Relaxed structures: CaCN2

Hydrostatic pressure was applied to CaCN2. The atoms and the lattice relaxed at each pressure.

CaCN2 (R-3m), at 2 GPa, relaxed in PBEsol (Quantum ESPRESSO):
{"group": "R-3m", "cell": {"a": 3.608, "c": 14.749}, "sites": [["C", "3b", 0, 0, 0.5], ["Ca", "3a", 0, 0, 0], ["N", "6c", 0, 0, 0.4164]]}

CaCN2 (R-3m), at 2 GPa, relaxed in PBE (VASP):
{"group": "R-3m", "cell": {"a": 3.672, "c": 14.827}, "sites": [["C", "3b", 0, 0, 0.5], ["Ca", "3a", 0, 0, 0], ["N", "6c", 0, 0, 0.4167]]}

CaCN2 (R-3m), at 2 GPa, relaxed in r2SCAN (VASP):
{"group": "R-3m", "cell": {"a": 3.644, "c": 14.799}, "sites": [["C", "3b", 0, 0, 0.5], ["Ca", "3a", 0, 0, 0], ["N", "6c", 0, 0, 0.417]]}

CaCN2 (R-3m), at 4 GPa, relaxed in PBEsol (Quantum ESPRESSO):
{"group": "R-3m", "cell": {"a": 3.567, "c": 14.727}, "sites": [["C", "3b", 0, 0, 0.5], ["Ca", "3a", 0, 0, 0], ["N", "6c", 0, 0, 0.4164]]}

CaCN2 (R-3m), at 4 GPa, relaxed in PBE (VASP):
{"group": "R-3m", "cell": {"a": 3.628, "c": 14.798}, "sites": [["C", "3b", 0, 0, 0.5], ["Ca", "3a", 0, 0, 0], ["N", "6c", 0, 0, 0.4167]]}

CaCN2 (R-3m), at 4 GPa, relaxed in r2SCAN (VASP):
{"group": "R-3m", "cell": {"a": 3.603, "c": 14.776}, "sites": [["C", "3b", 0, 0, 0.5], ["Ca", "3a", 0, 0, 0], ["N", "6c", 0, 0, 0.417]]}

CaCN2 (R-3m), at 6 GPa, relaxed in PBEsol (Quantum ESPRESSO):
{"group": "R-3m", "cell": {"a": 3.529, "c": 14.71}, "sites": [["C", "3b", 0, 0, 0.5], ["Ca", "3a", 0, 0, 0], ["N", "6c", 0, 0, 0.4165]]}

CaCN2 (R-3m), at 6 GPa, relaxed in PBE (VASP):
{"group": "R-3m", "cell": {"a": 3.588, "c": 14.777}, "sites": [["C", "3b", 0, 0, 0.5], ["Ca", "3a", 0, 0, 0], ["N", "6c", 0, 0, 0.4167]]}

CaCN2 (R-3m), at 6 GPa, relaxed in r2SCAN (VASP):
{"group": "R-3m", "cell": {"a": 3.565, "c": 14.758}, "sites": [["C", "3b", 0, 0, 0.5], ["Ca", "3a", 0, 0, 0], ["N", "6c", 0, 0, 0.417]]}

CaCN2 (R-3m), at 8 GPa, relaxed in PBEsol (Quantum ESPRESSO):
{"group": "R-3m", "cell": {"a": 3.494, "c": 14.698}, "sites": [["C", "3b", 0, 0, 0.5], ["Ca", "3a", 0, 0, 0], ["N", "6c", 0, 0, 0.4165]]}

CaCN2 (R-3m), at 8 GPa, relaxed in PBE (VASP):
{"group": "R-3m", "cell": {"a": 3.551, "c": 14.76}, "sites": [["C", "3b", 0, 0, 0.5], ["Ca", "3a", 0, 0, 0], ["N", "6c", 0, 0, 0.4167]]}

CaCN2 (R-3m), at 8 GPa, relaxed in r2SCAN (VASP):
{"group": "R-3m", "cell": {"a": 3.53, "c": 14.745}, "sites": [["C", "3b", 0, 0, 0.5], ["Ca", "3a", 0, 0, 0], ["N", "6c", 0, 0, 0.4171]]}
